Relaxed structures: Mg

In pure Mg, every Mg atom was replaced by Ca, Ag or Cd. Each began in the structure of Mg, and the atoms and the lattice relaxed within its symmetry.

Cd (Fm-3m), relaxed in PBEsol (VASP):
{"group": "Fm-3m", "cell": {"a": 4.377}, "sites": [["Cd", "4a", 0, 0, 0]]}

Cd (Fm-3m), relaxed in PBEsol+D3(BJ) (GPAW):
{"group": "Fm-3m", "cell": {"a": 4.283}, "sites": [["Cd", "4a", 0, 0, 0]]}

Cd (Fm-3m), relaxed in RPBE (SIESTA):
{"group": "Fm-3m", "cell": {"a": 4.503}, "sites": [["Cd", "4a", 0, 0, 0]]}
